Relaxed structures: MnCo2Ga3

One point defect at a time was put into MnCo2Ga3: Mn vacancy; Co-on-Mn antisite; Co vacancy. The perfect cell has 24 atoms. Its lattice was held, and the atoms relaxed.

A neutral Mn vacancy in MnCo2Ga3 (P4/mmm), 24-atom cell, spin-polarized, relaxed in r2SCAN (doubtful):
{"group": "I4/mmm", "cell": {"a": 5.576, "c": 19.037}, "sites": [["Co", "4e", 0, 0, 0.1712], ["Co", "4e", 0, 0, 0.3278], ["Co", "8g", 0, 0.5, 0.1717], ["Ga", "8f", 0.25, 0.25, 0.25], ["Ga", "16m", 0.2477, 0.2477, 0.0922], ["Mn", "2b", 0, 0, 0.5], ["Mn", "4c", 0, 0.5, 0]]}

A neutral Mn vacancy in MnCo2Ga3 (P4/mmm), 24-atom cell, spin-polarized, relaxed in PBEsol:
{"group": "I4/mmm", "cell": {"a": 5.547, "c": 18.519}, "sites": [["Co", "4e", 0, 0, 0.171], ["Co", "4e", 0, 0, 0.3304], ["Co", "8g", 0, 0.5, 0.1684], ["Ga", "8f", 0.25, 0.25, 0.25], ["Ga", "16m", 0.2459, 0.2459, 0.0878], ["Mn", "2b", 0, 0, 0.5], ["Mn", "4c", 0, 0.5, 0]]}

A neutral Co-on-Mn antisite in MnCo2Ga3 (P4/mmm), 24-atom cell, spin-polarized, relaxed in r2SCAN (doubtful):
{"group": "I4/mmm", "cell": {"a": 5.576, "c": 19.037}, "sites": [["Co", "2a", 0, 0, 0], ["Co", "4e", 0, 0, 0.1716], ["Co", "4e", 0, 0, 0.3268], ["Co", "8g", 0, 0.5, 0.1717], ["Ga", "8f", 0.25, 0.25, 0.25], ["Ga", "16m", 0.25, 0.25, 0.0935], ["Mn", "2b", 0, 0, 0.5], ["Mn", "4c", 0, 0.5, 0]]}

A neutral Co-on-Mn antisite in MnCo2Ga3 (P4/mmm), 24-atom cell, spin-polarized, relaxed in PBEsol:
{"group": "I4/mmm", "cell": {"a": 5.547, "c": 18.519}, "sites": [["Co", "2a", 0, 0, 0], ["Co", "4e", 0, 0, 0.1713], ["Co", "4e", 0, 0, 0.3316], ["Co", "8g", 0, 0.5, 0.1693], ["Ga", "8f", 0.25, 0.25, 0.25], ["Ga", "16m", 0.2468, 0.2468, 0.088], ["Mn", "2b", 0, 0, 0.5], ["Mn", "4c", 0, 0.5, 0]]}

A neutral Co vacancy in MnCo2Ga3 (P4/mmm), 24-atom cell, spin-polarized, relaxed in r2SCAN (doubtful):
{"group": "I4mm", "cell": {"a": 5.576, "c": 19.037}, "sites": [["Co", "2a", 0, 0, 0.3301], ["Co", "2a", 0, 0, 0.674], ["Co", "2a", 0, 0, 0.8273], ["Co", "4b", 0, 0.5, 0.1726], ["Co", "4b", 0, 0.5, 0.3244], ["Ga", "8c", 0.245, 0.245, 0.2492], ["Ga", "8c", 0.2464, 0.2464, 0.096], ["Ga", "8c", 0.2486, 0.2486, 0.9055], ["Mn", "2a", 0, 0, 0.4991], ["Mn", "2a", 0, 0, 0.9979], ["Mn", "4b", 0, 0.5, 0.0024]]}

A neutral Co vacancy in MnCo2Ga3 (P4/mmm), 24-atom cell, spin-polarized, relaxed in PBEsol:
{"group": "I4mm", "cell": {"a": 5.547, "c": 18.519}, "sites": [["Co", "2a", 0, 0, 0.3312], ["Co", "2a", 0, 0, 0.6704], ["Co", "2a", 0, 0, 0.8296], ["Co", "4b", 0, 0.5, 0.1705], ["Co", "4b", 0, 0.5, 0.3269], ["Ga", "8c", 0.2451, 0.2451, 0.0919], ["Ga", "8c", 0.2452, 0.2452, 0.2483], ["Ga", "8c", 0.2499, 0.2499, 0.9099], ["Mn", "2a", 0, 0, 0.5009], ["Mn", "2a", 0, 0, 0.9983], ["Mn", "4b", 0, 0.5, 0.0021]]}
